Relaxed structures: La8FeGa2

In La8FeGa2, one La atom in 24 (next to 4 Ga and 10 La) was replaced by Ba or Ce. All runs used one cell of 33 atoms, in which the atoms and the lattice relaxed.

La8FeGa2 (P-1), relaxed in r2SCAN:
{"group": "P-1", "cell": {"a": 5.436, "b": 6.783, "c": 9.666, "alpha": 109.4, "beta": 106.32, "gamma": 90.01}, "sites": [["Fe", "1a", 0, 0, 0], ["Ga", "2i", 0.3264, 0.3388, 0.6531], ["La", "2i", 0.0868, 0.7878, 0.1731], ["La", "2i", 0.1506, 0.3775, 0.3012], ["La", "2i", 0.2849, 0.827, 0.5701], ["La", "2i", 0.4952, 0.7769, 0.9903]]}

La8FeGa2 (P-1), relaxed in PBEsol:
{"group": "P-1", "cell": {"a": 5.334, "b": 6.663, "c": 9.481, "alpha": 69.97, "beta": 73.67, "gamma": 89.99}, "sites": [["Fe", "1a", 0, 0, 0], ["Ga", "2i", 0.3279, 0.3411, 0.344], ["La", "2i", 0.0872, 0.7821, 0.8259], ["La", "2i", 0.152, 0.3732, 0.696], ["La", "2i", 0.2862, 0.8298, 0.4274], ["La", "2i", 0.4945, 0.7761, 0.011]]}

La8FeGa2 (P-1), relaxed in HSEsol:
{"group": "P-1", "cell": {"a": 5.347, "b": 6.765, "c": 9.583, "alpha": 69.82, "beta": 73.81, "gamma": 89.98}, "sites": [["Fe", "1a", 0, 0, 0], ["Ga", "2i", 0.3259, 0.3395, 0.3488], ["La", "2i", 0.0873, 0.7817, 0.8255], ["La", "2i", 0.1504, 0.3755, 0.6987], ["La", "2i", 0.2881, 0.8346, 0.4241], ["La", "2i", 0.4957, 0.7775, 0.0092]]}

La8FeGa2 (P-1), relaxed in HSE06:
{"group": "P-1", "cell": {"a": 5.299, "b": 6.953, "c": 9.807, "alpha": 109.04, "beta": 105.64, "gamma": 90.06}, "sites": [["Fe", "1a", 0, 0, 0], ["Ga", "2i", 0.3234, 0.2981, 0.6457], ["La", "2i", 0.0891, 0.4157, 0.178], ["La", "2i", 0.1528, 0.9418, 0.3062], ["La", "2i", 0.2897, 0.7222, 0.5791], ["La", "2i", 0.4889, 0.2067, 0.9783]]}

Ba substituting for La (next to 4 Ga and 10 La) in La8FeGa2 (P-1), 1 in 24, relaxed in r2SCAN:
33
Lattice="2.3987 -5.4616 -6.3609 -9.3049 2.7316 -0.1099 2.3985 10.9272 -6.3644" pbc="T T T"
La -0.91 5.49 -11.666
La 2.733 5.515 -11.391
Ga 0.737 2.717 -10.42
La -2.648 8.216 -10.448
La 0.495 -0.01 -8.764
La 0.497 5.466 -8.813
Ga -2.901 5.423 -8.621
La 2.826 -2.764 -7.785
La -4.788 2.685 -7.788
La 2.858 2.736 -7.761
La -4.795 8.193 -7.816
La 2.908 8.235 -7.784
La -1.191 2.754 -7.525
Ba -1.123 8.19 -7.356
Fe -6.896 2.727 -6.484
Fe 2.242 5.501 -6.378
Fe 2.229 10.899 -6.396
La -3.27 -0.005 -5.383
La -3.307 5.445 -5.271
La -7.321 0.055 -5.058
La -7.328 5.404 -5.058
La 0.284 -0.009 -5.022
La 0.345 5.418 -5.03
La -7.281 10.937 -5.015
Ga -1.622 -2.709 -4.311
Ga -1.635 2.723 -4.25
La -5.01 8.17 -4.07
La -5.003 2.738 -4.034
La -1.964 0.01 -2.459
Ga -5.249 5.459 -2.264
Ga -5.329 0.046 -2.248
La -7.169 2.789 -1.479
La -3.537 2.711 -1.213

Ba substituting for La (next to 4 Ga and 10 La) in La8FeGa2 (P-1), 1 in 24, relaxed in PBEsol:
33
Lattice="2.3889 -5.3569 -6.2332 -9.1147 2.6788 -0.0498 2.3896 10.7179 -6.2364" pbc="T T T"
La -0.858 5.378 -11.399
La 2.714 5.387 -11.112
Ga 0.86 8.05 -10.415
Ga 0.816 2.667 -10.197
La -2.454 8.059 -10.239
La 0.513 -0.015 -8.552
La 0.513 5.367 -8.589
Ga -2.808 5.323 -8.42
La -4.633 8.047 -7.661
La 2.815 -2.703 -7.625
La -4.62 2.648 -7.63
La 2.836 2.684 -7.603
La 2.866 8.071 -7.629
La -1.109 2.708 -7.327
Ba -1.062 8.04 -7.19
Fe -6.72 2.672 -6.29
Fe 2.254 10.704 -6.275
Fe 2.292 5.384 -6.248
La -3.211 -0.003 -5.24
La -3.236 5.344 -5.156
La -7.148 0.036 -4.888
La 0.286 -0.006 -4.893
La -7.158 5.315 -4.883
La 0.334 5.333 -4.868
La -7.099 10.725 -4.861
Ga -1.547 2.677 -4.131
La -4.844 8.008 -3.977
La -4.836 2.687 -3.946
La -1.913 0.009 -2.376
Ga -5.219 0.041 -2.181
Ga -5.147 5.355 -2.181
La -7.005 2.714 -1.44
La -3.463 2.648 -1.125

Ba substituting for La (next to 4 Ga and 10 La) in La8FeGa2 (P-1), 1 in 24, relaxed in HSEsol:
33
Lattice="2.4254 -5.3775 -6.3208 -9.2194 2.6907 -0.0388 2.425 10.7646 -6.3292" pbc="T T T"
La -0.794 5.413 -11.645
La 2.778 5.412 -11.216
Ga 0.825 8.09 -10.573
Ga 0.762 2.692 -10.344
La -2.611 8.1 -10.297
La 0.484 5.401 -8.668
La 0.482 -0.007 -8.648
Ga -2.837 5.343 -8.511
La 2.892 -2.682 -7.788
La 2.917 2.662 -7.776
La 2.949 8.115 -7.799
La -4.618 2.641 -7.704
La -4.673 8.076 -7.704
La -1.035 2.736 -7.411
Ba -1.016 8.065 -7.283
Fe 2.404 -0.006 -6.351
Fe 2.32 5.39 -6.337
La -3.175 0.001 -5.374
La -3.23 5.362 -5.274
La -7.209 0.044 -5.01
La -7.205 5.313 -5.011
La -7.145 10.783 -4.989
La 0.294 -0.003 -4.93
La 0.397 5.356 -4.904
Ga -1.626 2.677 -4.178
La -4.98 2.685 -3.957
La -4.989 8.056 -3.964
La -1.98 -0.002 -2.329
Ga -5.29 0.05 -2.196
Ga -5.199 5.373 -2.218
La -7.068 2.75 -1.409
La -3.441 2.659 -1.158
Fe -0.068 0.007 -0.025

Ba substituting for La (next to 4 Ga and 10 La) in La8FeGa2 (P-1), 1 in 24, relaxed in HSE06:
33
Lattice="2.6034 -5.3676 -6.4729 -9.5851 2.6842 0.0824 2.6024 10.7341 -6.4723" pbc="T T T"
La -0.639 5.427 -11.981
La 3.004 5.394 -11.281
Ga 0.931 8.068 -10.7
La -2.572 8.1 -10.491
Ga 0.734 2.693 -10.44
La 0.477 -0.008 -8.714
La 0.495 5.405 -8.722
Ga -2.837 5.341 -8.626
La 3.077 2.656 -8.164
La 3.116 8.074 -8.147
La -4.599 2.615 -7.834
La -4.645 8.051 -7.838
La -0.939 2.764 -7.337
Ba -0.96 8.036 -7.156
Fe 2.574 -0.003 -6.554
Fe 2.544 5.352 -6.534
La -3.116 -0.018 -5.581
La -3.298 5.336 -5.44
La -7.267 0.048 -5.097
La -7.276 5.319 -5.084
La -7.19 10.74 -5.074
La 0.308 0.004 -4.892
La 0.406 5.338 -4.803
Ga -1.764 2.653 -4.137
La -5.135 2.635 -4.024
La -5.175 8.054 -4.002
Ga -5.364 5.343 -2.251
Ga -5.478 0.045 -2.176
La -2.143 -0.033 -2.23
La 0.455 2.681 -1.668
La -7.242 2.747 -1.403
La -3.521 2.624 -0.971
Fe -0.047 0.013 -0.062
